Relaxed structures: YTlSSe

In YTlSSe, every Y atom was replaced by Sc, La or Lu. Each began in the structure of YTlSSe, and the atoms and the lattice relaxed within its symmetry.

YTlSSe (P-6m2), relaxed in LDA (GPAW):
{"group": "P-6m2", "cell": {"a": 3.968, "c": 14.838}, "sites": [["S", "2g", 0, 0, 0.1445], ["Se", "2i", "2/3", "1/3", 0.3516], ["Tl", "1b", 0, 0, 0.5], ["Tl", "1e", "2/3", "1/3", 0], ["Y", "2h", "1/3", "2/3", 0.2419]]}

YTlSSe (P-6m2), relaxed in r2SCAN+rVV10 (our DFT code):
{"group": "P-6m2", "cell": {"a": 4.055, "c": 15.213}, "sites": [["S", "2g", 0, 0, 0.1464], ["Se", "2i", "2/3", "1/3", 0.3495], ["Tl", "1b", 0, 0, 0.5], ["Tl", "1e", "2/3", "1/3", 0], ["Y", "2h", "1/3", "2/3", 0.2422]]}

YTlSSe (P-6m2), relaxed in MS-PBEl (VASP):
{"group": "P-6m2", "cell": {"a": 4.116, "c": 15.39}, "sites": [["S", "2g", 0, 0, 0.1483], ["Se", "2i", "2/3", "1/3", 0.3483], ["Tl", "1b", 0, 0, 0.5], ["Tl", "1e", "2/3", "1/3", 0], ["Y", "2h", "1/3", "2/3", 0.2424]]}

YTlSSe (P-6m2), relaxed in optB88-vdW (CP2K):
{"group": "P-6m2", "cell": {"a": 4.08, "c": 15.382}, "sites": [["S", "2g", 0, 0, 0.1476], ["Se", "2i", "2/3", "1/3", 0.3478], ["Tl", "1b", 0, 0, 0.5], ["Tl", "1e", "2/3", "1/3", 0], ["Y", "2h", "1/3", "2/3", 0.2415]]}

ScTlSSe (P-6m2), relaxed in PBEsol (our DFT code):
{"group": "P-6m2", "cell": {"a": 3.805, "c": 14.996}, "sites": [["S", "2g", 0, 0, 0.1503], ["Sc", "2h", "1/3", "2/3", 0.2415], ["Se", "2i", "2/3", "1/3", 0.3452], ["Tl", "1b", 0, 0, 0.5], ["Tl", "1e", "2/3", "1/3", 0]]}

ScTlSSe (P-6m2), relaxed in LDA (GPAW):
{"group": "P-6m2", "cell": {"a": 3.753, "c": 14.796}, "sites": [["S", "2g", 0, 0, 0.1493], ["Sc", "2h", "1/3", "2/3", 0.2415], ["Se", "2i", "2/3", "1/3", 0.3462], ["Tl", "1b", 0, 0, 0.5], ["Tl", "1e", "2/3", "1/3", 0]]}

ScTlSSe (P-6m2), relaxed in r2SCAN+rVV10 (our DFT code):
{"group": "P-6m2", "cell": {"a": 3.838, "c": 15.143}, "sites": [["S", "2g", 0, 0, 0.1511], ["Sc", "2h", "1/3", "2/3", 0.2418], ["Se", "2i", "2/3", "1/3", 0.3443], ["Tl", "1b", 0, 0, 0.5], ["Tl", "1e", "2/3", "1/3", 0]]}

ScTlSSe (P-6m2), relaxed in MS-PBEl (VASP):
{"group": "P-6m2", "cell": {"a": 3.903, "c": 15.308}, "sites": [["S", "2g", 0, 0, 0.1526], ["Sc", "2h", "1/3", "2/3", 0.2424], ["Se", "2i", "2/3", "1/3", 0.3438], ["Tl", "1b", 0, 0, 0.5], ["Tl", "1e", "2/3", "1/3", 0]]}

ScTlSSe (P-6m2), relaxed in optB88-vdW (CP2K):
{"group": "P-6m2", "cell": {"a": 3.868, "c": 15.338}, "sites": [["S", "2g", 0, 0, 0.1523], ["Sc", "2h", "1/3", "2/3", 0.2409], ["Se", "2i", "2/3", "1/3", 0.3424], ["Tl", "1b", 0, 0, 0.5], ["Tl", "1e", "2/3", "1/3", 0]]}

LaTlSSe (P-6m2), relaxed in PBEsol (our DFT code):
{"group": "P-6m2", "cell": {"a": 4.273, "c": 14.874}, "sites": [["La", "2h", "1/3", "2/3", 0.2415], ["S", "2g", 0, 0, 0.1424], ["Se", "2i", "2/3", "1/3", 0.3538], ["Tl", "1b", 0, 0, 0.5], ["Tl", "1e", "2/3", "1/3", 0]]}

LaTlSSe (P-6m2), relaxed in r2SCAN+rVV10 (our DFT code):
{"group": "P-6m2", "cell": {"a": 4.305, "c": 15.075}, "sites": [["La", "2h", "1/3", "2/3", 0.2418], ["S", "2g", 0, 0, 0.1423], ["Se", "2i", "2/3", "1/3", 0.3535], ["Tl", "1b", 0, 0, 0.5], ["Tl", "1e", "2/3", "1/3", 0]]}

LaTlSSe (P-6m2), relaxed in MS-PBEl (VASP):
{"group": "P-6m2", "cell": {"a": 4.356, "c": 15.291}, "sites": [["La", "2h", "1/3", "2/3", 0.2423], ["S", "2g", 0, 0, 0.1451], ["Se", "2i", "2/3", "1/3", 0.3517], ["Tl", "1b", 0, 0, 0.5], ["Tl", "1e", "2/3", "1/3", 0]]}

LaTlSSe (P-6m2), relaxed in optB88-vdW (CP2K):
{"group": "P-6m2", "cell": {"a": 4.336, "c": 15.283}, "sites": [["La", "2h", "1/3", "2/3", 0.2414], ["S", "2g", 0, 0, 0.1429], ["Se", "2i", "2/3", "1/3", 0.3526], ["Tl", "1b", 0, 0, 0.5], ["Tl", "1e", "2/3", "1/3", 0]]}

LuTlSSe (P-6m2), relaxed in PBEsol (our DFT code):
{"group": "P-6m2", "cell": {"a": 3.935, "c": 15.091}, "sites": [["Lu", "2h", "1/3", "2/3", 0.2418], ["S", "2g", 0, 0, 0.1476], ["Se", "2i", "2/3", "1/3", 0.3484], ["Tl", "1b", 0, 0, 0.5], ["Tl", "1e", "2/3", "1/3", 0]]}

LuTlSSe (P-6m2), relaxed in LDA (GPAW):
{"group": "P-6m2", "cell": {"a": 3.882, "c": 14.885}, "sites": [["Lu", "2h", "1/3", "2/3", 0.2418], ["S", "2g", 0, 0, 0.1464], ["Se", "2i", "2/3", "1/3", 0.3495], ["Tl", "1b", 0, 0, 0.5], ["Tl", "1e", "2/3", "1/3", 0]]}

LuTlSSe (P-6m2), relaxed in r2SCAN+rVV10 (our DFT code):
{"group": "P-6m2", "cell": {"a": 3.963, "c": 15.234}, "sites": [["Lu", "2h", "1/3", "2/3", 0.2421], ["S", "2g", 0, 0, 0.1483], ["Se", "2i", "2/3", "1/3", 0.3473], ["Tl", "1b", 0, 0, 0.5], ["Tl", "1e", "2/3", "1/3", 0]]}

LuTlSSe (P-6m2), relaxed in MS-PBEl (VASP):
{"group": "P-6m2", "cell": {"a": 4.015, "c": 15.369}, "sites": [["Lu", "2h", "1/3", "2/3", 0.2401], ["S", "2g", 0, 0, 0.1483], ["Se", "2i", "2/3", "1/3", 0.3444], ["Tl", "1b", 0, 0, 0.5], ["Tl", "1e", "2/3", "1/3", 0]]}

LaTlSSe (P-6m2), held on the lattice of YTlSSe, relaxed in r2SCAN (our DFT code):
{"group": "P-6m2", "cell": {"a": 4.083, "c": 15.306}, "sites": [["La", "2h", "1/3", "2/3", 0.2421], ["S", "2g", 0, 0, 0.1384], ["Se", "2i", "2/3", "1/3", 0.3576], ["Tl", "1b", 0, 0, 0.5], ["Tl", "1e", "2/3", "1/3", 0]]}

LaTlSSe (P-6m2), held on the lattice of YTlSSe, relaxed in PBEsol (our DFT code):
{"group": "P-6m2", "cell": {"a": 4.021, "c": 15.053}, "sites": [["La", "2h", "1/3", "2/3", 0.2419], ["S", "2g", 0, 0, 0.1371], ["Se", "2i", "2/3", "1/3", 0.3593], ["Tl", "1b", 0, 0, 0.5], ["Tl", "1e", "2/3", "1/3", 0]]}

LaTlSSe (P-6m2), held on the lattice of YTlSSe, relaxed in LDA (GPAW):
{"group": "P-6m2", "cell": {"a": 3.968, "c": 14.838}, "sites": [["La", "2h", "1/3", "2/3", 0.2419], ["S", "2g", 0, 0, 0.1353], ["Se", "2i", "2/3", "1/3", 0.3611], ["Tl", "1b", 0, 0, 0.5], ["Tl", "1e", "2/3", "1/3", 0]]}

LaTlSSe (P-6m2), held on the lattice of YTlSSe, relaxed in r2SCAN+rVV10 (our DFT code):
{"group": "P-6m2", "cell": {"a": 4.055, "c": 15.212}, "sites": [["La", "2h", "1/3", "2/3", 0.2421], ["S", "2g", 0, 0, 0.1375], ["Se", "2i", "2/3", "1/3", 0.3586], ["Tl", "1b", 0, 0, 0.5], ["Tl", "1e", "2/3", "1/3", 0]]}

LaTlSSe (P-6m2), held on the lattice of YTlSSe, relaxed in MS-PBEl (VASP):
{"group": "P-6m2", "cell": {"a": 4.116, "c": 15.39}, "sites": [["La", "2h", "1/3", "2/3", 0.2426], ["S", "2g", 0, 0, 0.1403], ["Se", "2i", "2/3", "1/3", 0.3568], ["Tl", "1b", 0, 0, 0.5], ["Tl", "1e", "2/3", "1/3", 0]]}

LaTlSSe (P-6m2), held on the lattice of YTlSSe, relaxed in optB88-vdW (CP2K):
{"group": "P-6m2", "cell": {"a": 4.08, "c": 15.382}, "sites": [["La", "2h", "1/3", "2/3", 0.2417], ["S", "2g", 0, 0, 0.1379], ["Se", "2i", "2/3", "1/3", 0.3578], ["Tl", "1b", 0, 0, 0.5], ["Tl", "1e", "2/3", "1/3", 0]]}
